Orthorhombic FeTeMoO6 from first principles

This crystal was built from CoTeMoO6 (P21212) by replacing Co by Fe.

Structure relaxed by r2SCAN+rVV10 in our DFT code. Also run on that structure: G0W0@r2SCAN (VASP). Relaxed separately: rVV10 (our DFT code).

Computing times, on virtual CPUs of a shared Intel Xeon server
Method | k-points | One run
r2SCAN+rVV10 (our DFT code) | 4×4×3 | 1.8 min on 4 CPUs
r2SCAN+rVV10 (VASP) | 4×4×3 | not given
rVV10 (our DFT code) | 4×4×3 | 2.9 min on 2 CPUs
r2SCAN (our DFT code) | 4×4×3 | 3.9 min on 1 CPU
r2SCANh (VASP) | 2×2×1 | not given
HSE06 (our DFT code) | 2×2×1 | 2.6 min on 1 CPU
G0W0@r2SCAN (VASP) | 2×2×1 | not given
evGW@r2SCAN (VASP) | 2×2×1 | not given
PBEsol+DMFT (w2dynamics) | 8×6×4 | not given
One run is the wall time to compute the 18-atom cell from scratch, at fixed geometry with those k-points, plus any analysis of its bands, orbitals and charges, which differs between methods. DMFT's k-points and times are for primitive cells, which can have fewer atoms, and one run covers its bands and all the iterations of its loop.

The G0W0@r2SCAN gap is rough, as its basis and k-mesh aren't fully converged. Spin-orbit coupling is left out of the properties listed below, though the crystal holds Te. Bulk FeTeMoO6 was computed with parallel spins. At its relaxed geometry under rVV10, one antiparallel start ends about 25 meV per magnetic atom lower, so the moment, gap and stability given are not the ground state's.

data_FeTeMoO6
_symmetry_space_group_name_H-M 'P21212'
_symmetry_Int_Tables_number 18
_cell_length_a 5.004
_cell_length_b 5.278
_cell_length_c 8.834
_cell_angle_alpha 90
_cell_angle_beta 90
_cell_angle_gamma 90
loop_
_atom_site_label
_atom_site_fract_x
_atom_site_fract_y
_atom_site_fract_z
O1 0.3517 0.2154 0.4269
O2 0.2301 0.3302 0.1132
O3 0.7694 0.1735 0.2062
Fe1 0 0 0.0289
Mo1 0.5 0 0.3092
Te1 0 0.5 0.252

Band gap (eV): r2SCAN+rVV10 gives 0.33, G0W0@r2SCAN gives 1.29, rVV10 gives 0.15
Formation energy (eV/atom): r2SCAN+rVV10 gives −1.634, rVV10 gives −1.569
Spin moment per atom (μB): r2SCAN+rVV10 gives 0.44, rVV10 gives 0.44
Volume per atom (Å³): r2SCAN+rVV10 gives 12.96, rVV10 gives 13.48

In r2SCAN+rVV10 the valence edge is mainly Fe d. evGW@r2SCAN tends to overestimate gaps. The self-consistent evGW@r2SCAN in the program VASP gives a band gap of 1.86 eV. The hybrid HSE06 in our DFT code disagrees on the band gap, giving 1.97 eV. Dynamical mean-field theory (PBEsol+DMFT in w2dynamics; U = 7.2 eV and J = 0.82 eV on Fe d; a static U of 8 eV on O p and 2 eV on Te p) describes the paramagnet at 600 K. Such results depend on U and J, and a gap is typically 0.6 eV off. The paramagnet is an insulator, whose states are 93% Fe d just below the gap and 1% just above. It has a gap of about 1.1 eV and unscreened d moments of up to 3.8 μB.

At 0 K, rVV10 finds no imaginary vibration at the zone centre.